Relaxed structures: La2Co2NiPt

The Pt and Ni atoms of La2Co2NiPt were arranged in different patterns on the sites that they share. All patterns used one cell of 12 atoms with 4 of these sites, and the atoms and the lattice relaxed.

La2Co2NiPt (Pmma), Pmma order with 0% unlike pairs, spin-polarized, relaxed in r2SCAN (VASP):
{"group": "Pmma", "cell": {"a": 4.062, "b": 8.235, "c": 7.364}, "sites": [["Co", "2e", 0.25, 0, 0.5766], ["Co", "2f", 0.25, 0.5, 0.9333], ["La", "4k", 0.25, 0.2439, 0.2477], ["Ni", "2e", 0.25, 0, 0.9081], ["Pt", "2f", 0.25, 0.5, 0.6121]]}

La2Co2NiPt (Pmma), Pmma order with 0% unlike pairs, spin-polarized, relaxed in PBEsol (VASP):
{"group": "Pmma", "cell": {"a": 4.026, "b": 8.093, "c": 7.112}, "sites": [["Co", "2e", 0.25, 0, 0.5718], ["Co", "2f", 0.25, 0.5, 0.9381], ["La", "4k", 0.25, 0.2437, 0.2464], ["Ni", "2e", 0.25, 0, 0.9094], ["Pt", "2f", 0.25, 0.5, 0.6086]]}

La2Co2NiPt (Imm2), spin-polarized, relaxed in r2SCAN (VASP):
{"group": "Imm2", "cell": {"a": 4.058, "b": 8.294, "c": 7.277}, "sites": [["Co", "2a", 0, 0, 0.3128], ["Co", "2b", 0, 0.5, 0.6661], ["La", "4d", 0, 0.2492, 0.9934], ["Ni", "2b", 0, 0.5, 0.3521], ["Pt", "2a", 0, 0, 0.6529]]}

La2Co2NiPt (Imm2), spin-polarized, relaxed in PBEsol (VASP):
{"group": "Imm2", "cell": {"a": 4.007, "b": 8.165, "c": 7.039}, "sites": [["Co", "2a", 0, 0, 0.308], ["Co", "2b", 0, 0.5, 0.6712], ["La", "4d", 0, 0.2488, 0.9947], ["Ni", "2b", 0, 0.5, 0.3483], ["Pt", "2a", 0, 0, 0.6538]]}

La2Co2NiPt (Pmma), Pmma order with 100% unlike pairs, spin-polarized, relaxed in r2SCAN (VASP):
{"group": "Pmma", "cell": {"a": 8.292, "b": 4.057, "c": 7.279}, "sites": [["Co", "2e", 0.25, 0, 0.8203], ["Co", "2f", 0.25, 0.5, 0.6737], ["La", "2b", 0, 0.5, 0], ["La", "2c", 0, 0, 0.5], ["Ni", "2f", 0.25, 0.5, 0.3598], ["Pt", "2e", 0.25, 0, 0.1604]]}

La2Co2NiPt (Pmma), Pmma order with 100% unlike pairs, spin-polarized, relaxed in PBEsol (VASP):
{"group": "Pmma", "cell": {"a": 8.162, "b": 4.006, "c": 7.044}, "sites": [["Co", "2e", 0.25, 0, 0.8135], ["Co", "2f", 0.25, 0.5, 0.6766], ["La", "2b", 0, 0.5, 0], ["La", "2c", 0, 0, 0.5], ["Ni", "2f", 0.25, 0.5, 0.3548], ["Pt", "2e", 0.25, 0, 0.1604]]}
